Relaxed structures: SrPt2GaAl

In SrPt2GaAl, every Ga atom was replaced by Si, Zn or Ge. Each began in the structure of SrPt2GaAl, and the atoms and the lattice relaxed within its symmetry.

SrPt2GaAl (I-4m2), relaxed in rev-vdW-DF2 (VASP):
{"group": "I-4m2", "cell": {"a": 4.233, "c": 11.167}, "sites": [["Al", "2c", 0, 0.5, 0.25], ["Ga", "2d", 0, 0.5, 0.75], ["Pt", "4e", 0, 0, 0.3761], ["Sr", "2a", 0, 0, 0]]}

SrPt2GaAl (I-4m2), relaxed in LAK (VASP):
{"group": "I-4m2", "cell": {"a": 4.247, "c": 11.422}, "sites": [["Al", "2c", 0, 0.5, 0.25], ["Ga", "2d", 0, 0.5, 0.75], ["Pt", "4e", 0, 0, 0.3735], ["Sr", "2a", 0, 0, 0]]}

SrPt2GaAl (I-4m2), relaxed in MS0 (VASP):
{"group": "I-4m2", "cell": {"a": 4.241, "c": 10.967}, "sites": [["Al", "2c", 0, 0.5, 0.25], ["Ga", "2d", 0, 0.5, 0.75], ["Pt", "4e", 0, 0, 0.3759], ["Sr", "2a", 0, 0, 0]]}

SrPt2GaAl (I-4m2), relaxed in HSE06 (our DFT code):
{"group": "I-4m2", "cell": {"a": 4.248, "c": 11.104}, "sites": [["Al", "2c", 0, 0.5, 0.25], ["Ga", "2d", 0, 0.5, 0.75], ["Pt", "4e", 0, 0, 0.3742], ["Sr", "2a", 0, 0, 0]]}

SrPt2GaAl (I-4m2), relaxed in HSE03 (our DFT code):
{"group": "I-4m2", "cell": {"a": 4.25, "c": 11.114}, "sites": [["Al", "2c", 0, 0.5, 0.25], ["Ga", "2d", 0, 0.5, 0.75], ["Pt", "4e", 0, 0, 0.3742], ["Sr", "2a", 0, 0, 0]]}

SrPt2SiAl (I-4m2), relaxed in PBEsol (our DFT code):
{"group": "I-4m2", "cell": {"a": 4.213, "c": 10.683}, "sites": [["Al", "2c", 0, 0.5, 0.25], ["Pt", "4e", 0, 0, 0.3701], ["Si", "2d", 0, 0.5, 0.75], ["Sr", "2a", 0, 0, 0]]}

SrPt2SiAl (I-4m2), relaxed in rev-vdW-DF2 (VASP):
{"group": "I-4m2", "cell": {"a": 4.242, "c": 10.774}, "sites": [["Al", "2c", 0, 0.5, 0.25], ["Pt", "4e", 0, 0, 0.3691], ["Si", "2d", 0, 0.5, 0.75], ["Sr", "2a", 0, 0, 0]]}

SrPt2SiAl (I-4m2), relaxed in LAK (VASP):
{"group": "I-4m2", "cell": {"a": 4.24, "c": 11.05}, "sites": [["Al", "2c", 0, 0.5, 0.25], ["Pt", "4e", 0, 0, 0.3652], ["Si", "2d", 0, 0.5, 0.75], ["Sr", "2a", 0, 0, 0]]}

SrPt2SiAl (I-4m2), relaxed in MS0 (VASP):
{"group": "I-4m2", "cell": {"a": 4.237, "c": 10.661}, "sites": [["Al", "2c", 0, 0.5, 0.25], ["Pt", "4e", 0, 0, 0.369], ["Si", "2d", 0, 0.5, 0.75], ["Sr", "2a", 0, 0, 0]]}

SrPt2SiAl (I-4m2), relaxed in HSE06 (our DFT code):
{"group": "I-4m2", "cell": {"a": 4.245, "c": 10.731}, "sites": [["Al", "2c", 0, 0.5, 0.25], ["Pt", "4e", 0, 0, 0.3676], ["Si", "2d", 0, 0.5, 0.75], ["Sr", "2a", 0, 0, 0]]}

SrPt2SiAl (I-4m2), relaxed in HSE03 (our DFT code):
{"group": "I-4m2", "cell": {"a": 4.246, "c": 10.749}, "sites": [["Al", "2c", 0, 0.5, 0.25], ["Pt", "4e", 0, 0, 0.3675], ["Si", "2d", 0, 0.5, 0.75], ["Sr", "2a", 0, 0, 0]]}

SrPt2ZnAl (I-4m2), relaxed in PBEsol (our DFT code):
{"group": "I-4m2", "cell": {"a": 4.154, "c": 11.214}, "sites": [["Al", "2c", 0, 0.5, 0.25], ["Pt", "4e", 0, 0, 0.3799], ["Sr", "2a", 0, 0, 0], ["Zn", "2d", 0, 0.5, 0.75]]}

SrPt2ZnAl (I-4m2), relaxed in rev-vdW-DF2 (VASP):
{"group": "I-4m2", "cell": {"a": 4.185, "c": 11.316}, "sites": [["Al", "2c", 0, 0.5, 0.25], ["Pt", "4e", 0, 0, 0.3794], ["Sr", "2a", 0, 0, 0], ["Zn", "2d", 0, 0.5, 0.75]]}

SrPt2ZnAl (I-4m2), relaxed in LAK (VASP):
{"group": "I-4m2", "cell": {"a": 4.223, "c": 11.469}, "sites": [["Al", "2c", 0, 0.5, 0.25], ["Pt", "4e", 0, 0, 0.3776], ["Sr", "2a", 0, 0, 0], ["Zn", "2d", 0, 0.5, 0.75]]}

SrPt2ZnAl (I-4m2), relaxed in MS0 (VASP):
{"group": "I-4m2", "cell": {"a": 4.199, "c": 11.094}, "sites": [["Al", "2c", 0, 0.5, 0.25], ["Pt", "4e", 0, 0, 0.3792], ["Sr", "2a", 0, 0, 0], ["Zn", "2d", 0, 0.5, 0.75]]}

SrPt2ZnAl (I-4m2), relaxed in HSE06 (our DFT code):
{"group": "I-4m2", "cell": {"a": 4.206, "c": 11.259}, "sites": [["Al", "2c", 0, 0.5, 0.25], ["Pt", "4e", 0, 0, 0.3781], ["Sr", "2a", 0, 0, 0], ["Zn", "2d", 0, 0.5, 0.75]]}

SrPt2ZnAl (I-4m2), relaxed in HSE03 (our DFT code):
{"group": "I-4m2", "cell": {"a": 4.209, "c": 11.265}, "sites": [["Al", "2c", 0, 0.5, 0.25], ["Pt", "4e", 0, 0, 0.3781], ["Sr", "2a", 0, 0, 0], ["Zn", "2d", 0, 0.5, 0.75]]}

SrPt2GeAl (I-4m2), relaxed in PBEsol (our DFT code):
{"group": "I-4m2", "cell": {"a": 4.275, "c": 10.721}, "sites": [["Al", "2c", 0, 0.5, 0.25], ["Ge", "2d", 0, 0.5, 0.75], ["Pt", "4e", 0, 0, 0.3727], ["Sr", "2a", 0, 0, 0]]}

SrPt2GeAl (I-4m2), relaxed in rev-vdW-DF2 (VASP):
{"group": "I-4m2", "cell": {"a": 4.311, "c": 10.822}, "sites": [["Al", "2c", 0, 0.5, 0.25], ["Ge", "2d", 0, 0.5, 0.75], ["Pt", "4e", 0, 0, 0.3723], ["Sr", "2a", 0, 0, 0]]}

SrPt2GeAl (I-4m2), relaxed in LAK (VASP):
{"group": "I-4m2", "cell": {"a": 4.313, "c": 11.058}, "sites": [["Al", "2c", 0, 0.5, 0.25], ["Ge", "2d", 0, 0.5, 0.75], ["Pt", "4e", 0, 0, 0.3692], ["Sr", "2a", 0, 0, 0]]}

SrPt2GeAl (I-4m2), relaxed in MS0 (VASP):
{"group": "I-4m2", "cell": {"a": 4.291, "c": 10.683}, "sites": [["Al", "2c", 0, 0.5, 0.25], ["Ge", "2d", 0, 0.5, 0.75], ["Pt", "4e", 0, 0, 0.3721], ["Sr", "2a", 0, 0, 0]]}

SrPt2GeAl (I-4m2), relaxed in HSE06 (our DFT code):
{"group": "I-4m2", "cell": {"a": 4.311, "c": 10.757}, "sites": [["Al", "2c", 0, 0.5, 0.25], ["Ge", "2d", 0, 0.5, 0.75], ["Pt", "4e", 0, 0, 0.3704], ["Sr", "2a", 0, 0, 0]]}

SrPt2GeAl (I-4m2), relaxed in HSE03 (our DFT code):
{"group": "I-4m2", "cell": {"a": 4.313, "c": 10.77}, "sites": [["Al", "2c", 0, 0.5, 0.25], ["Ge", "2d", 0, 0.5, 0.75], ["Pt", "4e", 0, 0, 0.3704], ["Sr", "2a", 0, 0, 0]]}

SrPt2SiAl (I-4m2), held on the lattice of SrPt2GaAl, relaxed in r2SCAN (our DFT code):
{"group": "I-4m2", "cell": {"a": 4.23, "c": 11.142}, "sites": [["Al", "2c", 0, 0.5, 0.25], ["Pt", "4e", 0, 0, 0.3663], ["Si", "2d", 0, 0.5, 0.75], ["Sr", "2a", 0, 0, 0]]}

SrPt2SiAl (I-4m2), held on the lattice of SrPt2GaAl, relaxed in PBEsol (our DFT code):
{"group": "I-4m2", "cell": {"a": 4.205, "c": 11.069}, "sites": [["Al", "2c", 0, 0.5, 0.25], ["Pt", "4e", 0, 0, 0.3691], ["Si", "2d", 0, 0.5, 0.75], ["Sr", "2a", 0, 0, 0]]}

SrPt2SiAl (I-4m2), held on the lattice of SrPt2GaAl, relaxed in rev-vdW-DF2 (VASP):
{"group": "I-4m2", "cell": {"a": 4.233, "c": 11.167}, "sites": [["Al", "2c", 0, 0.5, 0.25], ["Pt", "4e", 0, 0, 0.368], ["Si", "2d", 0, 0.5, 0.75], ["Sr", "2a", 0, 0, 0]]}

SrPt2SiAl (I-4m2), held on the lattice of SrPt2GaAl, relaxed in LAK (VASP):
{"group": "I-4m2", "cell": {"a": 4.247, "c": 11.422}, "sites": [["Al", "2c", 0, 0.5, 0.25], ["Pt", "4e", 0, 0, 0.3618], ["Si", "2d", 0, 0.5, 0.75], ["Sr", "2a", 0, 0, 0]]}

SrPt2SiAl (I-4m2), held on the lattice of SrPt2GaAl, relaxed in MS0 (VASP):
{"group": "I-4m2", "cell": {"a": 4.241, "c": 10.967}, "sites": [["Al", "2c", 0, 0.5, 0.25], ["Pt", "4e", 0, 0, 0.3676], ["Si", "2d", 0, 0.5, 0.75], ["Sr", "2a", 0, 0, 0]]}

SrPt2SiAl (I-4m2), held on the lattice of SrPt2GaAl, relaxed in HSE06 (our DFT code):
{"group": "I-4m2", "cell": {"a": 4.248, "c": 11.104}, "sites": [["Al", "2c", 0, 0.5, 0.25], ["Pt", "4e", 0, 0, 0.3653], ["Si", "2d", 0, 0.5, 0.75], ["Sr", "2a", 0, 0, 0]]}

SrPt2SiAl (I-4m2), held on the lattice of SrPt2GaAl, relaxed in HSE03 (our DFT code):
{"group": "I-4m2", "cell": {"a": 4.25, "c": 11.115}, "sites": [["Al", "2c", 0, 0.5, 0.25], ["Pt", "4e", 0, 0, 0.3652], ["Si", "2d", 0, 0.5, 0.75], ["Sr", "2a", 0, 0, 0]]}
